Relaxed structures: Ag2PbO2

Biaxial strain was applied to Ag2PbO2 in the (001) plane. Positive strain is tensile. The atoms and the rest of the lattice relaxed, so that the only stress is the imposed one.

Ag2PbO2 (C2/c), -1.5% biaxial strain in the (001) plane, relaxed in PBE (VASP):
{"group": "C2/c", "cell": {"a": 8.666, "b": 8.992, "c": 6.211, "beta": 130.61}, "sites": [["Ag", "4b", 0, 0.5, 0], ["Ag", "4d", 0.25, 0.25, 0.5], ["O", "8f", 0.1929, 0.0595, 0.2593], ["Pb", "4e", 0, 0.1163, 0.75]]}

Ag2PbO2 (C2/c), +1.5% biaxial strain in the (001) plane, relaxed in PBE (VASP):
{"group": "C2/c", "cell": {"a": 8.929, "b": 9.266, "c": 6.269, "beta": 133.01}, "sites": [["Ag", "4b", 0, 0.5, 0], ["Ag", "4c", 0.25, 0.25, 0], ["O", "8f", 0.1953, 0.059, 0.772], ["Pb", "4e", 0, 0.1105, 0.25]]}

Ag2PbO2 (C2/c), +3% biaxial strain in the (001) plane, relaxed in PBE (VASP):
{"group": "C2/c", "cell": {"a": 9.05, "b": 9.403, "c": 6.306, "beta": 134.1}, "sites": [["Ag", "4b", 0, 0.5, 0], ["Ag", "4c", 0.25, 0.25, 0], ["O", "8f", 0.1969, 0.0591, 0.1153], ["Pb", "4e", 0, 0.1073, 0.25]]}

Ag2PbO2 (C2/c), +3% biaxial strain in the (001) plane, other dimensions held, relaxed in PBE (VASP):
{"group": "C2/c", "cell": {"a": 9.061, "b": 9.403, "c": 6.322, "beta": 132.66}, "sites": [["Ag", "4b", 0, 0.5, 0], ["Ag", "4d", 0.25, 0.25, 0.5], ["O", "8f", 0.199, 0.0603, 0.2765], ["Pb", "4e", 0, 0.1038, 0.75]]}
